Computed properties of Pb2Cd5SeTe6 (R3m)

Pb2Cd5SeTe6 was derived from Sn2Ge5SeTe6 (R3m; itself made from GeTe by substitution) by replacing Sn by Pb, then replacing Ge by Cd.

We optimised the atoms and lattice with plane-wave PBEsol in VASP, keeping the symmetry. For comparison we relaxed it with the machine-learned potential MACE-MPA-0.

Computing times, on virtual CPUs of a shared Intel Xeon server
Method | k-points | One run
PBEsol (VASP) | 9×9×9 | 4.9 min on 16 CPUs
MACE-MPA-0 | n/a | under 1 s on 1 CPU
One run is the wall time to compute the 14-atom cell from scratch, at fixed geometry with those k-points, plus any analysis of its bands, orbitals and charges, which differs between methods.

A machine-learned potential finds that this structure, once disturbed, distorts and gains at least 31 meV per atom. The density of states is a broadened average over interpolated bands, and can be 20% or more from the value at the Fermi level itself.

data_Pb2Cd5SeTe6
_symmetry_space_group_name_H-M 'R3m'
_symmetry_Int_Tables_number 160
_cell_length_a 4.292
_cell_length_b 4.292
_cell_length_c 73.89
_cell_angle_alpha 90
_cell_angle_beta 90
_cell_angle_gamma 120
loop_
_atom_site_label
_atom_site_fract_x
_atom_site_fract_y
_atom_site_fract_z
Cd1 0 0 0.0021
Cd2 0 0 0.7152
Cd3 0 0 0.4283
Cd4 0 0 0.1413
Cd5 0 0 0.289
Se1 0 0 0.4947
Pb1 0 0 0.8517
Pb2 0 0 0.5724
Te1 0 0 0.3584
Te2 0 0 0.0718
Te3 0 0 0.7852
Te4 0 0 0.2122
Te5 0 0 0.9326
Te6 0 0 0.645

Property | Method and value
Formation energy (eV/atom) | PBEsol gives −0.311, MACE-MPA-0 gives −0.361
Volume per atom (Å³) | PBEsol gives 28.07, MACE-MPA-0 gives 29.93
Density of states within 0.4 eV of E_F (states/eV per atom) | PBEsol gives 0.34

It has no band gap in PBEsol, and the states at the Fermi level are mainly Te p.

At 0 K, MACE-MPA-0 finds a vibration that is very soft or unstable.